Relaxed structures: Fe5Co

Films of Fe5Co with (010) faces were cut to different thicknesses. Each has the bulk's composition, and bare surfaces. Indices refer to the conventional cell of the ordered crystal (Cmmm). On the cubic axes of the simpler crystal in which Fe and Co aren't told apart, (010) is of the type {110}. The in-plane lattice was held at the bulk's, and all atoms relaxed.

Fe5Co (Cmmm), spin-polarized, relaxed in PBE:
{"group": "Cmmm", "cell": {"a": 2.833, "b": 4.019, "c": 12.061}, "sites": [["Co", "2b", 0, 0.5, 0], ["Fe", "2d", 0, 0, 0.5], ["Fe", "4k", 0, 0, 0.166], ["Fe", "4l", 0, 0.5, 0.3333]]}

The (010) surface of Fe5Co (Cmmm), 4.0 Å film, spin-polarized, relaxed in PBE:
12
Lattice="12.0607 0 0 0 2.8334 0 0 0 15.0097" pbc="T T F"
Fe 4.011 0 6.533
Fe 8.05 0 6.533
Fe 1.987 1.417 6.511
Fe 6.03 1.417 6.526
Fe 10.074 1.417 6.511
Co 0 0 6.581
Co 0 1.417 8.428
Fe 1.987 0 8.499
Fe 6.03 0 8.484
Fe 10.074 0 8.499
Fe 4.011 1.417 8.477
Fe 8.05 1.417 8.477

The (010) surface of Fe5Co (Cmmm), 6.0 Å film, spin-polarized, relaxed in PBE:
18
Lattice="12.0607 0 0 0 2.8334 0 0 0 17.0195" pbc="T T F"
Fe 4.012 0 6.499
Fe 8.048 0 6.499
Fe 1.981 1.417 6.481
Fe 6.03 1.417 6.485
Fe 10.08 1.417 6.481
Co 0 0 6.59
Fe 2.002 0 8.51
Fe 6.03 0 8.51
Fe 10.058 0 8.51
Co 0 1.417 8.51
Fe 4.015 1.417 8.51
Fe 8.046 1.417 8.51
Co 0 0 10.429
Fe 4.012 0 10.52
Fe 8.048 0 10.52
Fe 1.981 1.417 10.538
Fe 6.03 1.417 10.534
Fe 10.08 1.417 10.538

The (010) surface of Fe5Co (Cmmm), 8.0 Å film, spin-polarized, relaxed in PBE:
24
Lattice="12.0607 0 0 0 2.8334 0 0 0 19.0292" pbc="T T F"
Fe 4.016 0 6.499
Fe 8.045 0 6.499
Fe 1.985 1.417 6.467
Fe 6.03 1.417 6.487
Fe 10.076 1.417 6.467
Co 0 0 6.6
Fe 1.999 0 8.497
Fe 6.03 0 8.491
Fe 10.062 0 8.497
Co 0 1.417 8.503
Fe 4.014 1.417 8.493
Fe 8.047 1.417 8.493
Co 0 0 10.526
Fe 4.014 0 10.537
Fe 8.047 0 10.537
Fe 1.999 1.417 10.532
Fe 6.03 1.417 10.539
Fe 10.062 1.417 10.532
Co 0 1.417 12.429
Fe 6.03 0 12.542
Fe 4.016 1.417 12.531
Fe 8.045 1.417 12.531
Fe 1.985 0 12.562
Fe 10.076 0 12.562
